Relaxed structures: ZrPtGe2

Biaxial strain was applied to ZrPtGe2 in the (010) plane. Positive strain is tensile. Indices refer to the conventional cell of the ordered crystal (Pmn21). The atoms and the rest of the lattice relaxed, so that the only stress is the imposed one.

ZrPtGe2 (Pmn21), +1.2% biaxial strain in the (010) plane, relaxed in PBEsol (VASP):
{"group": "Pmn2_1", "cell": {"a": 4.123, "b": 6.061, "c": 5.609}, "sites": [["Ge", "2a", 0, 0.344, 0.1594], ["Ge", "2a", 0, 0.9047, 0.3623], ["Pt", "2a", 0, 0.8504, 0.8197], ["Zr", "2a", 0, 0.3545, 0.6586]]}

ZrPtGe2 (Pmn21), +2.4% biaxial strain in the (010) plane, relaxed in PBEsol (VASP):
{"group": "Pmn2_1", "cell": {"a": 4.171, "b": 5.977, "c": 5.675}, "sites": [["Ge", "2a", 0, 0.3447, 0.1582], ["Ge", "2a", 0, 0.9051, 0.3655], ["Pt", "2a", 0, 0.8486, 0.8187], ["Zr", "2a", 0, 0.3515, 0.6575]]}

ZrPtGe2 (Pmn21), +3.6% biaxial strain in the (010) plane, relaxed in PBEsol (VASP):
{"group": "Pmn2_1", "cell": {"a": 4.22, "b": 5.893, "c": 5.742}, "sites": [["Ge", "2a", 0, 0.3454, 0.1566], ["Ge", "2a", 0, 0.9047, 0.3689], ["Pt", "2a", 0, 0.8464, 0.8182], ["Zr", "2a", 0, 0.3482, 0.6562]]}

ZrPtGe2 (Pmn21), +3.6% biaxial strain in the (010) plane, other dimensions held, relaxed in PBEsol (VASP) (doubtful):
{"group": "Pmn2_1", "cell": {"a": 4.22, "b": 6.154, "c": 5.742}, "sites": [["Ge", "2a", 0, 0.3505, 0.1644], ["Ge", "2a", 0, 0.9151, 0.3624], ["Pt", "2a", 0, 0.8451, 0.8103], ["Zr", "2a", 0, 0.3469, 0.6629]]}
